SbSe2F (P42/mmc)

SbSe2F was modelled from TaO2F (P42/mmc) by replacing Ta by Sb, then replacing O by Se.

Structure relaxed by PBEsol in the program VASP. Relaxed separately: the machine-learned potential SevenNet-0.

Computing times, on virtual CPUs of a shared server
Method | k-points | One run
PBEsol (VASP) | 8×8×4 | 3.5 min on 2 CPUs
SevenNet-0 | n/a | under 1 s on 1 CPU
One run is the wall time to compute the 8-atom cell from scratch, at fixed geometry with those k-points, plus any analysis of its bands, orbitals and charges, which differs between methods.

A machine-learned potential finds that this structure, once disturbed, distorts and gains at least 572 meV per atom. The density of states is a broadened average over interpolated bands, and can be 20% or more from the value at the Fermi level itself.

The crystal is tetragonal, P42/mmc (No. 131), with a = 4.942 Å, c = 10.507 Å. Its sites are Se 2e (0, 0, 1/4), 2d (1/2, 0, 0); F 2c (0, 1/2, 0); Sb 2a (0, 0, 0).

Formation energy (eV/atom): PBEsol gives −0.127, SevenNet-0 gives −0.268
Volume per atom (Å³): PBEsol gives 32.08, SevenNet-0 gives 34.21
Density of states at E_F (states/eV per atom): PBEsol gives 0.77

It has no band gap in PBEsol, and the states at the Fermi level are mainly Se p. Local-orbital PBEsol in the program CP2K disagrees on the density of states at E_F, giving 0.97 states/eV per atom.

At 0 K, SevenNet-0 finds it unstable, with imaginary vibration at the zone centre (down to 306i cm⁻¹).